Crystal record: ZnRhCuSi (F-43m)

ZnRhCuSi was derived from IrRhCuSi (F-43m) by replacing Ir by Zn.

We optimised the atoms and lattice with plane-wave r2SCAN in our DFT code, keeping the symmetry. For comparison we relaxed it with the hybrid HSE06 (our DFT code).

Computing times, on virtual CPUs of a shared AMD EPYC server
Method | k-points | One run
r2SCAN (our DFT code) | 12×12×12 | 27 s on 1 CPU
r2SCAN+SOC (our DFT code) | 12×12×12 | 43 s on 1 CPU
r2SCAN-L (VASP) | 12×12×12 | not given
HSE06 (our DFT code) | 10×10×10 | 29 s on 6 CPUs
RPA@r2SCAN (VASP) | n/a | not given
One run is the wall time to compute the 4-atom cell from scratch, at fixed geometry with those k-points, plus any analysis of its bands, orbitals and charges, which differs between methods. The RPA's time for a cell covers about twenty starts of its program, on the primitive cell and several k-meshes, which count as one run.

A machine-learned potential finds that this structure, once disturbed, distorts and gains at least 190 meV per atom. The plasma energy is the unscreened one, from the bands' slopes on the Fermi surface, which was sampled on a fine grid of its own, and not on the k-mesh. It is not the plasmon's energy, which is shifted by transitions between bands. Among metals that have been measured, Drude fits to optical data mostly come within 10% of such values for simple and noble metals. They are up to about 40% lower for transition metals and their compounds, and lower still for strongly correlated ones. The product ρλ of resistivity and mean free path follows from the Fermi surface alone, which was sampled on a fine grid of its own, and not on the k-mesh. It assumes one mean free path λ for all electrons, and gives neither ρ nor λ by itself. The smaller it is, the less resistivity a thin film's or wire's surfaces add. As a guide to real films it is rough: among metals that have been measured, fits to resistivity against thickness match it for some, and are larger for most, at times tenfold. HSE06 tends to make a metal's bands too wide and its moments too large, so a GGA is often nearer to measurement.

data_ZnRhCuSi
_symmetry_space_group_name_H-M 'F-43m'
_symmetry_Int_Tables_number 216
_cell_length_a 5.886
_cell_length_b 5.886
_cell_length_c 5.886
_cell_angle_alpha 90
_cell_angle_beta 90
_cell_angle_gamma 90
loop_
_atom_site_label
_atom_site_fract_x
_atom_site_fract_y
_atom_site_fract_z
Si1 0.25 0.25 0.75
Cu1 0.25 0.25 0.25
Rh1 0 0 0
Zn1 0 0 0.5

Property | Method and value
Formation energy (eV/atom) | r2SCAN gives −0.154, HSE06 gives −0.233
Volume per atom (Å³) | r2SCAN gives 12.74, HSE06 gives 12.88
Drude plasma energy (mean over directions), in eV | r2SCAN gives 7.14
Resistivity times mean free path, ρλ (mean over directions), in 10⁻¹⁶ Ω m² | r2SCAN gives 7.83

It has no band gap in r2SCAN, and the states at the Fermi level are mainly Rh d and Si p. It has none in HSE06 either.

At 0 K, PBEsol in our DFT code finds it unstable against strain. The RPA's numerical error is about 5 meV per atom in a crystal with a clear gap and 15 in one without, or at times three times that, so it doesn't resolve smaller differences. In RPA@r2SCAN (VASP), at the r2SCAN geometry, this crystal's formation energy from the elements is −0.120 eV/atom.